PtGe2 (Cmce)

PtGe2 was built from NiGe2 (Cmce) by replacing Ni by Pt.

The geometry is from r2SCAN (VASP, 500 eV cutoff) under symmetry constraints. Values from PBEsol (VASP) and the machine-learned potential MACE-MPA-0 follow a separate relaxation.

Computing times, on virtual CPUs of a shared Intel Xeon server
Method | k-points | One run
r2SCAN (VASP) | 6×6×6 | not given
r2SCAN (GPAW) | 6×6×6 | 5.3 min on 8 CPUs
PBEsol (VASP) | 6×6×6 | not given
revTPSS (VASP) | 6×6×6 | not given
MACE-MPA-0 | n/a | under 1 s on 1 CPU
One run is the wall time to compute the 12-atom cell from scratch, at fixed geometry with those k-points, plus any analysis of its bands, orbitals and charges, which differs between methods.

The density of states is a broadened average over interpolated bands, and can be 20% or more from the value at the Fermi level itself.

The crystal is orthorhombic (Cmce). Its primitive cell in POSCAR format:
PtGe2
1.0
-3.0076 -5.8111 0
3.0076 -5.8111 0
0 0 6.0004
Pt Ge
4 8
Direct
0.1194 0.1194 0
0.3806 0.3806 0.5
0.8806 0.8806 0
0.6194 0.6194 0.5
0.8514 0.1485 0.3511
0.6486 0.3514 0.8511
0.3514 0.6486 0.1489
0.1485 0.8514 0.6489
0.0029 0.4971 0.25
0.4971 0.0029 0.75
0.9971 0.5029 0.75
0.5029 0.9971 0.25

Property | r2SCAN | PBEsol | MACE-MPA-0
Formation energy (eV/atom) | −0.246 | −0.339 | −0.300
Volume per atom (Å³) | 17.48 | 17.29 | 17.92
Density of states within 0.4 eV of E_F (states/eV per atom) | 0.30 | 0.31 | n/a
Highest phonon at Γ (cm⁻¹) | n/a | n/a | 214

It has no band gap in r2SCAN, and the states at the Fermi level are mainly Pt d, Ge p and Ge s.

At 0 K, local-orbital LDA in the program SIESTA finds no imaginary vibration at the zone centre, though MACE-MPA-0 finds almost no stiffness against one strain.